Computed properties of CH2P4 (P1)

This crystal was derived from CH2N4 (P1) by replacing N by P.

We optimised the atoms and lattice with plane-wave rev-vdW-DF2 in VASP. We then ran the hybrid HSE12s (VASP) and M11-L (VASP) on the result.

Computing times, on virtual CPUs of a shared Intel Xeon server
Method | k-points | One run
rev-vdW-DF2 (VASP) | 8×6×6 | not given
M11-L (VASP) | 8×6×6 | not given
r2SCAN+D3(BJ) (GPAW) | 8×6×6 | 5.4 min on 8 CPUs
HSE12s (VASP) | 5×3×3 | not given
RPA@r2SCAN (VASP) | n/a | not given
One run is the wall time to compute the 7-atom cell from scratch, at fixed geometry with those k-points, plus any analysis of its bands, orbitals and charges, which differs between methods. The RPA's time for a cell covers about twenty starts of its program, on the primitive cell and several k-meshes, which count as one run.

An atom moved by 1.0 Å as the cell relaxed, so its bonds may not be those that it was built with. The cell's proportions changed by 32% as it relaxed. The formation energy's elemental references include diamond-cubic C and orthorhombic P. HSE12s is a refit of the screened hybrid HSE06, with more exact exchange of half the range. M11-L is a meta-GGA of the Minnesota family, with one local exchange at short range and another at long range. M11-L typically makes a semiconductor's gap 0.6 eV too narrow.

Property | Method and value
Band gap (eV) | rev-vdW-DF2 gives 0.79, HSE12s gives 1.16, M11-L gives 1.01
Formation energy (eV/atom) | rev-vdW-DF2 gives 0.270
Volume per atom (Å³) | rev-vdW-DF2 gives 18.35

In rev-vdW-DF2 the gap is indirect; the valence edge is mainly P p; the conduction edge is mainly P p. r2SCAN+D3(BJ) in the program GPAW disagrees on the band gap, giving 1.52 eV. r2SCAN+D3(BJ) in the program VASP has no result, as its relaxation didn't settle in 14 steps. The hybrid HSE06+D3(BJ) in the program VASP has no result, as its relaxation didn't settle in 14 steps.

In rev-vdW-DF2 it is unstable against its elements. The RPA's numerical error is about 5 meV per atom in a crystal with a clear gap and 15 in one without, or at times three times that, so it doesn't resolve smaller differences. In RPA@r2SCAN (VASP), at the rev-vdW-DF2 geometry and so with some strain energy, this crystal's formation energy from the elements is 0.277 eV/atom.

The crystal is triclinic (P1). Its primitive cell in POSCAR format:
CH2P4
1.0
3.9868 -0.074 -0.2898
-1.1861 6.015 -0.3551
-1.9484 -2.6418 5.7144
H C P
2 1 4
Direct
0.1286 0.0114 0.3977
0.6283 0.8334 0.876
0.8824 0.0148 0.9757
0.9292 0.2018 0.841
0.2596 0.0909 0.2534
0.4746 0.5222 0.1243
0.6741 0.4693 0.4356